Crystal record: La2Pd2Al3GaGe2 (C2)

La2Pd2Al3GaGe2 was derived from LaPdGa2Si (Imm2) by replacing Si by Ge, then replacing 75% of the Ga by Al in an ordered pattern.

How was it computed?
Structure relaxed by r2SCAN in the program VASP. Relaxed separately: PBEsol (GPAW) and the machine-learned potential SevenNet-0.

Computing times, on virtual CPUs of a shared Intel Xeon server
Method | k-points | One run
r2SCAN (VASP) | 6×6×6 | not given
r2SCAN (GPAW) | 6×6×6 | 20 min on 8 CPUs
PBEsol (GPAW) | 6×6×6 | 9.1 min on 6 CPUs
mBEEF (VASP) | 6×6×6 | not given
SevenNet-0 | n/a | under 1 s on 1 CPU
One run is the wall time to compute the 10-atom cell from scratch, at fixed geometry with those k-points, plus any analysis of its bands, orbitals and charges, which differs between methods.

The density of states is a broadened average over interpolated bands, and can be 20% or more from the value at the Fermi level itself.

What does the calculation predict?
Method | Formation energy (eV/atom) | Volume per atom (Å³) | Density of states within 0.4 eV of E_F (states/eV per atom)
r2SCAN | −0.784 | 19.66 | 0.25
PBEsol | −0.747 | 19.26 | 0.27
SevenNet-0 | −0.730 | 20.11 | n/a

It has no band gap in r2SCAN.

What is known of its stability?
At 0 K, SevenNet-0 finds it unstable, with imaginary vibration at the zone centre (down to 55i cm⁻¹). Its r2SCAN energy of mixing from LaPdGa2Ge and LaPdAl2Ge in the Imm2 structure is +9 meV/atom.

Where are the atoms?
The crystal is monoclinic (C2). Its primitive cell in extended XYZ format, in Å:
10
Lattice="4.1461 4.3505 0 4.1448 -4.3492 0 -2.073 -2.1753 -5.4504" pbc="T T T"
Ge 2.074 -2.178 -1.209
Ge 6.216 -2.17 -1.209
Al 4.146 -4.347 -4.117
Al 4.144 -0.002 -4.117
Al 4.146 2.176 -2.713
Ga 4.145 -2.174 -2.762
Pd 6.218 0.001 -2.708
Pd 2.073 0 -2.705
La 4.147 -4.341 -0.004
La 4.143 -0.008 -0.004